Monoclinic Ba12Sr10CaMg from first principles

Ba12Sr10CaMg was built from Ba6Sr5Ca (Immm) by replacing 50% of the Ca by Mg in an ordered pattern.

Method
VASP relaxed the cell in r2SCAN, with PBE PAW potentials (Mg, Ca_sv, Sr_sv, Ba_sv_GW), a 520 eV cutoff, Gaussian smearing of 0.1 eV. A copy was also relaxed with PBEsol (Quantum ESPRESSO) and the machine-learned potential PET-OMat-S.

Computing times, on virtual CPUs of a shared Intel Xeon server
Method | k-points | One run
r2SCAN (VASP) | 3×3×3 | not given
r2SCAN (GPAW) | 3×3×3 | 2.4 h on 8 CPUs
PBEsol (Quantum ESPRESSO) | 3×3×3 | not given
PET-OMat-S | n/a | under 1 s on 1 CPU
One run is the wall time to compute the 24-atom cell from scratch, at fixed geometry with those k-points, plus any analysis of its bands, orbitals and charges, which differs between methods.

The density of states is a broadened average over interpolated bands, and can be 20% or more from the value at the Fermi level itself.

Structure
The crystal is monoclinic, C2/m (No. 12), with a = 12.050 Å, b = 20.702 Å, c = 12.033 Å, β = 110.1°. Its sites are Mg 2c (0, 0, 1/2); Ca 2b (0, 1/2, 0); Sr 4i (0.2603, 0, 0.2398), 4h (0, 0.3334, 1/2), 4g (0, 0.1648, 0), 8j (0.2418, 0.3237, 0.2467); Ba 4i (0.1230, 0, 0.8488), 4i (0.3504, 0, 0.6213), 8j (0.1159, 0.1546, 0.3825), 8j (0.3767, 0.1647, 0.1223).

Properties
Property | Method and value
Formation energy (eV/atom) | r2SCAN gives 0.023, PBEsol gives 0.015, PET-OMat-S gives 0.012
Volume per atom (Å³) | r2SCAN gives 58.72, PBEsol gives 53.17, PET-OMat-S gives 56.90
Density of states within 0.4 eV of E_F (states/eV per atom) | r2SCAN gives 1.49, PBEsol gives 1.47

It has no band gap in r2SCAN, and the states at the Fermi level are mainly Ba d and Sr d.

Stability
At 0 K, PET-OMat-S finds a vibration that is very soft or unstable. In r2SCAN it is unstable against its elements.